Relaxed structures from a DFT study of Y on Mg's site in MgO (Fm-3m)

They can include metastable forms and reference structures, such as a clean host or a free molecule. Learned potentials proposed many of the starting structures, and made any amorphous part.

A periodic cell (Mg38O39Y, charge +1), relaxed in r2SCAN:
78
Lattice="-6.306 4.204 6.306 -6.306 -6.306 4.204 6.306 4.204 6.306" pbc="T T T"
O -2.096 -2.099 2.09
Mg -2.158 -0.002 2.153
O 0.002 -0.002 2.196
Mg -4.145 -4.15 4.198
O -4.196 -2.093 4.195
Mg -2.096 -2.096 4.202
Mg -4.207 -0.006 4.207
O -2.108 0.003 4.21
Mg 0.002 0.003 4.235
O -4.207 2.106 4.205
Mg -2.095 2.101 4.206
O 0.001 2.106 4.211
Mg 2.097 2.102 4.205
O -4.208 -4.212 6.295
O -6.305 -2.1 6.303
Mg -4.207 -2.1 6.294
O -2.108 -2.109 6.291
Mg -6.305 -0.039 6.308
O -4.196 -0.012 6.306
Mg -2.097 -0.01 6.298
O 0.001 0.001 6.297
O -6.305 2 6.303
Mg -4.146 2.045 6.302
O -2.089 2.091 6.305
Mg 0.001 2.107 6.297
O 2.091 2.091 6.305
Mg 2.063 4.202 6.301
Mg -6.305 -4.152 6.358
Mg -2.158 -2.105 8.348
Mg 0 0.054 8.349
O -8.395 -2.108 8.395
Mg -6.305 -2.1 8.409
O -4.215 -2.107 8.395
Mg -8.402 -0.009 8.405
O -6.306 -0.013 8.411
Mg -4.21 -0.008 8.404
O -2.097 -0.007 8.41
O -4.207 2.106 8.396
Mg -2.095 2.107 8.403
O 0.001 2.111 8.397
Mg 2.097 2.106 8.403
O -2.089 4.206 8.411
Mg 0.001 4.197 8.399
O 2.092 4.205 8.412
Mg -6.305 2.043 8.459
Mg -4.145 4.204 8.46
O -10.409 -2.103 10.506
Mg -8.369 -2.104 10.505
O -6.306 -2.103 10.506
O -2.202 -2.103 10.505
O -8.395 0.006 10.503
Mg -6.305 -0.007 10.511
O -4.215 0.006 10.502
Mg -2.158 0.055 10.504
O 0.001 0.098 10.505
O -6.305 2.098 10.51
Mg -4.208 2.108 10.508
O -2.108 2.112 10.501
Mg 0.001 2.137 10.5
O -4.196 4.207 10.517
Mg -2.096 4.2 10.513
O 0.001 4.199 10.505
O -2.096 6.311 10.512
Mg 0.001 6.251 10.45
Mg -8.401 -0.003 12.602
O -6.305 -0.009 12.598
Mg -4.209 -0.003 12.601
O -2.096 -0.009 12.601
Mg -6.305 2.094 12.571
O -4.196 2.095 12.597
Mg -2.097 2.103 12.6
Mg -4.207 4.194 12.605
O -2.108 4.192 12.612
Mg -2.158 6.25 12.608
O -6.305 2.1 14.61
Mg -4.146 2.099 14.654
O -4.208 4.196 14.716
Y -6.306 2.1 16.81

A periodic cell (Mg79O80Y, charge +1), relaxed in r2SCAN:
160
Lattice="-4.204 8.408 8.408 -8.408 8.408 -4.204 -4.204 -8.408 8.408" pbc="T T T"
O -4.204 4.204 -2.102
O -6.312 6.311 -2.107
Mg -8.409 6.246 -2.043
O -8.409 8.408 -2.012
O -4.217 2.11 -0.002
Mg -2.161 2.162 -0.001
Mg -8.408 4.193 0.013
O -6.31 4.206 0
Mg -4.217 4.216 0
O -8.41 6.298 0.013
Mg -6.304 6.303 0.013
Mg -8.411 8.408 0.038
Mg -6.306 0 2.102
O -4.217 0 2.108
O -10.515 2.097 2.108
Mg -8.395 2.106 2.1
O -6.306 2.103 2.102
Mg -4.217 2.106 2.104
O -2.098 2.097 2.096
Mg -10.506 4.217 2.1
O -8.409 4.202 2.106
Mg -6.306 4.204 2.102
O -4.203 4.202 2.098
O -10.511 6.308 2.104
Mg -8.409 6.304 2.107
O -6.306 6.305 2.102
Mg -10.516 8.408 2.107
O -8.41 8.408 2.104
Mg -6.306 8.408 2.102
O -10.511 10.508 2.104
Mg -8.409 10.513 2.107
Mg -10.506 12.6 2.1
Mg -2.162 0 2.161
O -2.102 -4.204 4.204
Mg -6.302 -2.105 4.205
O -4.203 -2.099 4.201
Mg -2.107 -2.105 4.216
O -10.419 0 4.205
Mg -8.37 0 4.207
O -6.303 0 4.207
Mg -4.217 0 4.216
O -2.112 0 4.216
O -8.395 2.11 4.206
Mg -6.301 2.105 4.205
O -4.203 2.1 4.201
Mg -2.107 2.105 4.216
Mg -10.451 2.162 4.205
O -10.502 4.218 4.205
Mg -8.396 4.216 4.204
O -6.302 4.206 4.205
Mg -4.204 4.193 4.191
O -2.102 4.204 4.204
Mg -10.508 6.313 4.204
O -8.405 6.309 4.205
Mg -6.308 6.303 4.191
O -4.202 6.298 4.191
O -10.512 8.408 4.202
Mg -8.419 8.408 4.191
O -6.312 8.408 4.192
Mg -10.508 10.504 4.204
O -8.405 10.508 4.205
O -10.502 12.599 4.205
Mg -4.203 6.247 6.248
Mg -6.364 8.408 6.246
Mg -6.309 -4.191 6.302
O -4.203 -4.19 6.298
Mg -8.396 -2.105 6.312
O -6.304 -2.1 6.307
Mg -4.205 -2.096 6.305
O -8.396 0 6.316
Mg -6.301 0 6.313
O -4.206 0 6.308
O -10.516 2.097 6.301
Mg -8.396 2.105 6.311
O -6.304 2.1 6.307
Mg -4.205 2.096 6.305
O -12.613 4.218 6.314
Mg -10.508 4.217 6.31
O -8.408 4.204 6.306
Mg -6.308 4.192 6.302
O -4.203 4.191 6.298
Mg -12.612 6.313 6.308
O -10.512 6.308 6.305
Mg -8.42 6.303 6.301
O -6.3 6.311 6.311
O -12.61 8.408 6.304
Mg -10.515 8.408 6.3
O -8.42 8.408 6.296
Mg -12.611 10.504 6.308
O -10.512 10.508 6.306
Mg -8.42 10.513 6.301
O -12.613 12.599 6.314
Mg -10.507 12.6 6.311
Mg -10.451 0 6.366
Mg -12.613 2.162 6.365
O -4.204 -6.215 8.408
O -6.314 -4.19 8.407
Mg -4.204 -4.163 8.408
O -8.411 -2.1 8.408
Mg -6.308 -2.096 8.409
O -4.204 -2.096 8.408
O -10.505 0 8.421
Mg -8.396 0 8.421
O -6.304 0 8.41
Mg -4.204 0 8.408
O -12.614 2.11 8.421
Mg -10.508 2.106 8.421
O -8.411 2.1 8.407
Mg -6.307 2.096 8.409
O -4.204 2.096 8.408
Mg -12.612 4.216 8.421
O -10.514 4.202 8.408
Mg -8.421 4.193 8.408
O -6.314 4.191 8.407
Mg -4.204 4.163 8.408
Mg -6.365 6.246 8.407
O -4.204 6.215 8.409
O -12.613 6.309 8.411
Mg -10.514 6.303 8.407
O -8.421 6.298 8.406
O -14.704 8.408 8.396
Mg -12.599 8.408 8.397
O -10.513 8.408 8.406
Mg -8.447 8.408 8.405
O -6.397 8.408 8.408
Y -4.205 8.407 8.406
O -12.613 10.508 8.411
Mg -10.514 10.513 8.407
Mg -6.31 -4.191 10.513
Mg -8.407 -2.104 10.506
O -6.305 -2.1 10.508
O -8.406 0 10.507
Mg -6.299 0 10.505
O -10.51 2.103 10.51
Mg -8.407 2.105 10.506
O -6.305 2.1 10.508
O -12.612 4.206 10.514
Mg -10.51 4.204 10.51
O -8.407 4.206 10.507
Mg -6.31 4.192 10.513
O -14.718 6.311 10.516
Mg -12.599 6.302 10.508
O -10.51 6.305 10.51
Mg -8.421 6.303 10.512
O -6.301 6.311 10.504
Mg -14.654 8.408 10.451
O -12.6 8.408 10.504
Mg -6.301 -2.105 12.6
Mg -8.405 0 12.573
Mg -10.512 2.106 12.599
O -8.406 2.11 12.599
Mg -6.301 2.105 12.6
Mg -12.599 4.193 12.612
O -10.506 4.202 12.613
Mg -8.408 4.216 12.599
Mg -14.655 6.246 12.613
O -12.599 6.298 12.614
O -8.407 0 14.623
O -10.504 2.097 14.719
Mg -8.407 2.162 14.655

A periodic cell (Mg38O39Y, charge +1), relaxed in HSE06:
78
Lattice="-6.306 4.204 6.306 -6.306 -6.306 4.204 6.306 4.204 6.306" pbc="T T T"
O -2.097 -2.097 2.093
Mg -2.156 0 2.151
O 0.001 -0.001 2.181
Mg -4.147 -4.152 4.197
O -4.196 -2.095 4.196
Mg -2.097 -2.097 4.204
Mg -4.207 -0.006 4.207
O -2.108 0.002 4.208
Mg 0.001 0.004 4.228
O -4.207 2.105 4.206
Mg -2.096 2.101 4.205
O 0.001 2.109 4.207
Mg 2.098 2.101 4.205
O -4.207 -4.211 6.295
O -6.305 -2.099 6.304
Mg -4.207 -2.099 6.295
O -2.108 -2.108 6.293
Mg -6.305 -0.03 6.307
O -4.196 -0.011 6.306
Mg -2.097 -0.009 6.297
O 0.001 0.001 6.297
O -6.305 2.017 6.302
Mg -4.147 2.046 6.304
O -2.091 2.092 6.305
Mg 0.001 2.107 6.294
O 2.093 2.092 6.304
O 4.123 4.202 6.302
Mg -6.305 -4.153 6.355
Mg -2.156 -2.106 8.35
O -8.397 -2.107 8.396
Mg -6.305 -2.096 8.41
O -4.213 -2.107 8.396
Mg -8.402 -0.007 8.404
O -6.305 -0.009 8.412
Mg -4.208 -0.007 8.405
O -2.096 -0.008 8.409
Mg 0.001 0.051 8.351
O -4.207 2.106 8.399
Mg -2.096 2.105 8.403
O 0.001 2.107 8.395
Mg 2.098 2.106 8.403
O -2.091 4.205 8.412
Mg 0.001 4.194 8.397
O 2.093 4.205 8.412
Mg -6.305 2.047 8.456
Mg -4.147 4.204 8.457
O -10.427 -2.104 10.505
Mg -8.377 -2.104 10.506
O -6.305 -2.104 10.506
Mg -4.233 -2.104 10.506
O -8.397 0.006 10.502
Mg -6.305 -0.009 10.513
O -4.213 0.006 10.503
Mg -2.156 0.052 10.503
O 0.001 0.082 10.505
O -6.305 2.097 10.511
Mg -4.207 2.107 10.51
O -2.108 2.109 10.502
Mg 0.001 2.129 10.499
O -4.196 4.206 10.514
Mg -2.097 4.197 10.513
O 0.001 4.197 10.503
O -2.097 6.309 10.512
Mg 0.001 6.251 10.452
Mg -8.402 -0.003 12.602
O -6.305 -0.011 12.601
Mg -4.208 -0.003 12.602
O -2.097 -0.007 12.601
Mg -6.305 2.094 12.58
O -4.196 2.096 12.599
Mg -2.097 2.105 12.6
Mg -4.207 4.195 12.603
O -2.108 4.193 12.612
Mg -2.156 6.25 12.61
O -6.305 2.099 14.626
Mg -4.147 2.098 14.656
O -4.207 4.196 14.715
Y -6.305 2.1 16.811

A periodic cell (Mg38O39Y, net moment 1 μB), relaxed in HSE06:
78
Lattice="-6.306 4.204 6.306 -6.306 -6.306 4.204 6.306 4.204 6.306" pbc="T T T"
O -2.102 -2.103 2.094
Mg -2.129 0 2.148
O 0.002 -0.001 2.268
Mg -4.174 -4.155 4.196
O -4.188 -2.085 4.191
Mg -2.097 -2.097 4.197
Mg -4.206 -0.001 4.206
O -2.114 0.004 4.218
Mg 0.002 0.008 4.236
O -4.202 2.101 4.201
Mg -2.095 2.103 4.203
O 0.002 2.121 4.213
Mg 2.098 2.103 4.203
Mg -6.305 -4.188 6.313
O -4.202 -4.208 6.298
O -6.305 -2.091 6.311
Mg -4.206 -2.106 6.293
O -2.115 -2.112 6.281
Mg -6.305 -0.042 6.313
O -4.189 -0.022 6.308
Mg -2.097 -0.01 6.302
O 0.001 0.01 6.285
O -6.305 1.927 6.309
Mg -4.173 2.048 6.302
O -2.095 2.091 6.302
Mg 0.002 2.103 6.298
O 2.098 2.091 6.302
Mg 2.084 4.201 6.3
O 4.114 4.201 6.3
O -8.402 -2.107 8.395
Mg -6.305 -2.104 8.405
O -4.208 -2.106 8.394
Mg -2.13 -2.107 8.351
Mg -8.401 -0.008 8.406
O -6.305 -0.02 8.427
Mg -4.209 -0.007 8.406
O -2.102 -0.005 8.404
Mg 0.001 0.013 8.381
Mg -6.304 2.083 8.425
O -4.202 2.102 8.4
Mg -2.095 2.104 8.399
O 0.001 2.116 8.378
Mg 2.098 2.104 8.399
O -2.095 4.204 8.41
Mg 0.002 4.201 8.4
O 2.099 4.203 8.41
Mg -4.173 4.204 8.454
O -10.417 -2.104 10.505
Mg -8.387 -2.105 10.504
O -6.304 -2.105 10.505
Y 0.001 -2.099 10.504
O -8.402 0.005 10.503
Mg -6.304 -0.006 10.507
O -4.207 0.005 10.502
Mg -2.129 0.049 10.502
O 0.002 0.168 10.496
O -6.304 2.086 10.519
Mg -4.206 2.107 10.503
O -2.115 2.119 10.497
Mg 0.002 2.137 10.492
O -4.189 4.209 10.524
Mg -2.097 4.203 10.512
O 0.002 4.188 10.494
O -2.101 6.306 10.507
Mg 0.002 6.285 10.491
Mg -8.401 -0.006 12.602
O -6.304 -0.025 12.592
Mg -4.208 -0.007 12.602
O -2.101 -0.005 12.604
Mg -6.304 2.088 12.568
O -4.189 2.092 12.587
Mg -2.097 2.098 12.599
Mg -4.206 4.194 12.608
O -2.115 4.182 12.614
Mg -2.13 6.252 12.608
O -6.304 2.098 14.536
Mg -4.173 2.096 14.657
O -4.202 4.199 14.71

A periodic cell (Mg38O39Y, charge +1), relaxed in DD-RSH-CAM:
78
Lattice="-6.306 4.204 6.306 -6.306 -6.306 4.204 6.306 4.204 6.306" pbc="T T T"
O -2.097 -2.098 2.094
Mg -2.16 0.001 2.155
O 0.001 -0.001 2.18
Mg -4.143 -4.149 4.197
O -4.195 -2.096 4.196
Mg -2.096 -2.096 4.206
Mg -4.208 -0.008 4.207
O -2.109 0.002 4.208
Mg 0.001 0.005 4.225
O -4.207 2.104 4.205
Mg -2.095 2.101 4.205
O 0.001 2.111 4.206
Mg 2.097 2.101 4.205
O -4.207 -4.209 6.296
O -6.305 -2.097 6.305
Mg -4.208 -2.098 6.294
O -2.109 -2.108 6.294
Mg -6.305 -0.028 6.308
O -4.195 -0.01 6.305
Mg -2.096 -0.009 6.295
O 0.001 0.002 6.295
O -6.305 2.017 6.302
Mg -4.144 2.043 6.304
O -2.091 2.092 6.304
Mg 0.001 2.108 6.292
O 2.093 2.092 6.304
O 4.124 4.202 6.302
Mg -6.305 -4.148 6.358
Mg -2.16 -2.107 8.347
Mg 0.001 0.055 8.346
O -8.397 -2.106 8.395
Mg -6.305 -2.094 8.411
O -4.213 -2.107 8.395
Mg -8.401 -0.007 8.405
O -6.305 -0.008 8.414
Mg -4.209 -0.008 8.405
O -2.097 -0.008 8.407
O -4.207 2.106 8.4
Mg -2.095 2.106 8.402
O 0.001 2.106 8.393
Mg 2.097 2.106 8.402
O -2.091 4.205 8.412
Mg 0.001 4.193 8.396
O 2.093 4.205 8.412
Mg -6.305 2.043 8.461
Mg -4.144 4.205 8.461
Mg 0.001 6.247 10.449
O -10.428 -2.104 10.505
Mg -8.38 -2.104 10.506
O -6.305 -2.104 10.505
Mg -4.23 -2.104 10.506
O -8.397 0.007 10.503
Mg -6.305 -0.01 10.515
O -4.213 0.007 10.503
Mg -2.16 0.055 10.503
O 0.001 0.081 10.505
O -6.305 2.096 10.512
Mg -4.208 2.107 10.512
O -2.109 2.108 10.502
Mg 0.001 2.126 10.499
O -4.195 4.206 10.514
Mg -2.096 4.195 10.513
O 0.001 4.195 10.502
O -2.098 6.307 10.511
Mg -8.401 -0.003 12.602
O -6.305 -0.012 12.601
Mg -4.209 -0.003 12.602
O -2.098 -0.005 12.602
Mg -6.305 2.094 12.582
O -4.195 2.096 12.6
Mg -2.096 2.107 12.6
Mg -4.208 4.195 12.601
O -2.109 4.194 12.611
Mg -2.16 6.247 12.61
O -6.305 2.099 14.627
Mg -4.144 2.098 14.652
O -4.207 4.196 14.713
Y -6.305 2.1 16.811

A periodic cell (Mg38O39Y, net moment 1 μB), relaxed in DD-RSH-CAM:
78
Lattice="-6.306 4.204 6.306 -6.306 -6.306 4.204 6.306 4.204 6.306" pbc="T T T"
O -2.102 -2.103 2.096
Mg -2.132 0 2.151
O 0.001 -0.002 2.279
Mg -4.171 -4.152 4.195
O -4.187 -2.086 4.191
Mg -2.096 -2.098 4.2
Mg -4.207 -0.004 4.206
O -2.116 0.004 4.217
Mg 0.002 0.009 4.238
O -4.202 2.099 4.2
Mg -2.094 2.103 4.204
O 0.002 2.124 4.215
Mg 2.097 2.103 4.204
Mg -6.305 -4.187 6.317
O -4.202 -4.207 6.299
O -6.305 -2.091 6.314
Mg -4.207 -2.103 6.293
O -2.116 -2.112 6.282
Mg -6.305 -0.043 6.313
O -4.187 -0.021 6.307
Mg -2.097 -0.01 6.299
O 0.001 0.012 6.286
O -6.305 1.917 6.306
Mg -4.171 2.045 6.303
O -2.096 2.091 6.303
Mg 0.002 2.104 6.298
O 2.099 2.091 6.303
O 4.105 4.201 6.3
Mg -2.132 -2.108 8.348
O -8.402 -2.108 8.394
Mg -6.305 -2.103 8.407
O -4.207 -2.107 8.394
Mg -8.4 -0.009 8.406
O -6.305 -0.02 8.428
Mg -4.209 -0.009 8.406
O -2.102 -0.004 8.402
Mg 0.001 0.016 8.381
Mg -6.304 2.081 8.424
O -4.202 2.101 8.402
Mg -2.094 2.106 8.399
O 0.002 2.117 8.377
Mg 2.097 2.106 8.399
O -2.096 4.204 8.411
Mg 0.002 4.2 8.398
O 2.099 4.204 8.411
Mg -4.171 4.204 8.457
O -10.409 -2.104 10.504
Mg -8.387 -2.105 10.504
O -6.305 -2.105 10.505
Mg -4.222 -2.105 10.504
O -8.402 0.006 10.502
Mg -6.304 -0.007 10.507
O -4.207 0.006 10.502
Mg -2.132 0.052 10.501
O 0.002 0.18 10.499
O -6.304 2.084 10.518
Mg -4.206 2.106 10.506
O -2.116 2.118 10.497
Mg 0.002 2.14 10.492
O -4.187 4.208 10.523
Mg -2.097 4.2 10.512
O 0.002 4.188 10.491
O -2.101 6.303 10.506
Mg 0.002 6.284 10.488
Mg -8.4 -0.006 12.6
O -6.305 -0.027 12.59
Mg -4.209 -0.006 12.6
O -2.101 -0.003 12.605
Mg -6.304 2.088 12.566
O -4.187 2.092 12.588
Mg -2.097 2.101 12.599
Mg -4.206 4.194 12.605
O -2.116 4.183 12.613
Mg -2.132 6.249 12.61
Y 0.001 8.405 12.606
O -6.304 2.098 14.526
Mg -4.171 2.096 14.654
O -4.202 4.2 14.708
